Relaxed structures: Cu2O

One point defect at a time was put into Cu2O: O vacancy; Cu vacancy; O interstitial. The perfect cell has 24 atoms. Its lattice was held, and the atoms relaxed.

A neutral O interstitial in Cu2O (Pn-3m), 24-atom cell, spin-polarized, relaxed in PBEsol:
25
Lattice="4.2226 4.2226 4.2226 -4.2226 4.2226 -4.2226 -4.2226 4.2226 4.2226" pbc="T T T"
Cu -3.105 5.344 -1.179
Cu -1.078 3.115 -0.968
Cu -5.334 7.371 -0.968
Cu -1.042 7.406 -0.756
O -0.015 4.21 0.047
O -4.238 8.434 0.047
O -0.014 8.435 0.448
Cu -1.109 5.275 1.063
Cu -3.174 7.34 1.063
Cu 1.117 7.302 1.274
Cu -1.147 9.566 1.274
O -2.26 6.189 2.156
Cu -1.147 7.302 3.043
Cu 1.079 5.275 3.254
Cu -3.174 9.528 3.254
Cu -3.208 5.24 3.466
O -0.015 8.434 3.869
Cu 1.014 7.405 5.073
Cu -1.044 9.462 5.073
Cu -1.078 5.307 5.285
Cu -3.141 7.37 5.285
O -1.991 6.457 6.38
O 1.962 6.456 6.383
O -0.014 8.434 6.381
O -1.992 10.41 6.383
